Monoclinic Cd5HgTe6 from first principles

The starting structure is that of CdTe (F-43m), with 1/6 of the Cd replaced by Hg in one ordered arrangement.

How was it computed?
Our DFT code relaxed the cell in HSE06, with our DFT code's soft PAW datasets, plane waves to 420 eV, Gaussian smearing of 0.02 eV. A copy was also relaxed with r2SCAN (our DFT code) and the machine-learned potential MACE-MPA-0.

Computing times, on virtual CPUs of a shared Intel Xeon server
Method | k-points | One run
HSE06 (our DFT code) | 4×4×3 | 3.3 min on 6 CPUs
r2SCAN (our DFT code) | 4×4×3 | 2.5 min on 2 CPUs
r2SCAN+D3(BJ) (our DFT code) | 4×4×3 | 2.5 min on 2 CPUs
TM (VASP) | 4×4×3 | not given
MACE-MPA-0 | n/a | under 1 s on 1 CPU
One run is the wall time to compute the 12-atom cell from scratch, at fixed geometry with those k-points, plus any analysis of its bands, orbitals and charges, which differs between methods.

Spin-orbit coupling is left out of the properties listed below, though the crystal holds Hg and Te.

Where are the atoms?
data_Cd5HgTe6
_symmetry_space_group_name_H-M 'C2'
_symmetry_Int_Tables_number 5
_cell_length_a 14.678
_cell_length_b 6.561
_cell_length_c 9.285
_cell_angle_alpha 90
_cell_angle_beta 108.44
_cell_angle_gamma 90
loop_
_atom_site_label
_atom_site_fract_x
_atom_site_fract_y
_atom_site_fract_z
Cd1 0.1666 0.1671 0.3334
Cd2 0.1666 0.1666 0.8332
Cd3 0 0.6661 0
Te1 0.1668 0.4167 0.5834
Te2 0.0001 0.9167 0.2498
Te3 0.1667 0.4166 0.0833
Hg1 0 0.6667 0.5

What does the calculation predict?
Property | HSE06 | r2SCAN | MACE-MPA-0
Band gap (eV) | 1.21 | 0.86 | n/a
Formation energy (eV/atom) | −0.545 | −0.504 | −0.442
Volume per atom (Å³) | 35.34 | 35.29 | 36.85
Bulk modulus (GPa) | n/a | n/a | 34
Harmonic-mean electron mass (m_e) | n/a | 0.071 | n/a

In HSE06 the gap is direct. Local-orbital WC in the program SIESTA disagrees on the band gap, giving 0.39 eV. PBEsol in our DFT code disagrees on the band gap, giving 0.39 eV.

What is known of its stability?
At 0 K, PBEsol in our DFT code finds no imaginary vibration at the zone centre.